AsSBr (P21/m)

The starting structure is a calculated one from the Alexandria database (agm003278063).

How was it computed?
We optimised the atoms and lattice with plane-wave HSE06+D3 in VASP, keeping the symmetry. For comparison we relaxed it with r2SCAN+D3(BJ) (our DFT code) and the machine-learned potential PET-OMAD-S+D3(BJ).

Computing times, on virtual CPUs of a shared Intel Xeon server
Method | k-points | One run
HSE06+D3 (VASP) | 3×4×3 | not given
r2SCAN+D3(BJ) (our DFT code) | 4×6×4 | 58 s on 1 CPU
r2SCAN+D3(BJ)-ATM (our DFT code) | 4×6×4 | 28 s on 1 CPU
TASK (VASP) | 4×6×4 | not given
HISS (our DFT code) | 2×4×2 | 62 s on 1 CPU
PET-OMAD-S+D3(BJ) | n/a | under 1 s on 1 CPU
One run is the wall time to compute the 6-atom cell from scratch, at fixed geometry with those k-points, plus any analysis of its bands, orbitals and charges, which differs between methods. Semilocal runs correct the energies, forces and stresses of HSE06+D3 (VASP) for a coarse k-mesh, and a single run's time leaves them out.

The formation energy's elemental references include the Br2 molecule and the S8 molecule. HSE06+D3 (VASP): In tests on layered crystals, this functional mostly had a layer's own lattice within 1%, but put the layers 2 to 3% too far apart. The HSE06+D3 k-mesh is coarse, which can put its gap about 0.05 eV off.

What does the calculation predict?
Property | Method and value
Band gap (eV) | HSE06+D3 gives 1.92, r2SCAN+D3(BJ) gives 1.43
Formation energy (eV/atom) | r2SCAN+D3(BJ) gives −0.411, PET-OMAD-S+D3(BJ) gives −0.464
Volume per atom (Å³) | HSE06+D3 gives 26.17, r2SCAN+D3(BJ) gives 25.52, PET-OMAD-S+D3(BJ) gives 23.02
Bulk modulus (GPa) | PET-OMAD-S+D3(BJ) gives 28
Harmonic-mean hole mass (m_e) | r2SCAN+D3(BJ) gives 1.14
Shear modulus (GPa) | PET-OMAD-S+D3(BJ) gives 10

What is known of its stability?
At 0 K, rVV10 in our DFT code finds no imaginary vibration at the zone centre.

Where are the atoms?
The crystal is monoclinic (P21/m). Its primitive cell in fractional coordinates:
a, b, c = 6.729, 3.711, 6.29 Å; α, β, γ = 90°, 90.8°, 90°
S 0.9315 0.75 0.288
S 0.0685 0.25 0.712
As 0.2122 0.75 0.4937
As 0.7878 0.25 0.5063
Br 0.6258 0.75 0.7732
Br 0.3742 0.25 0.2268

As has 2 Br at 2.74 and 3 S at 2.27 to 2.51 Å.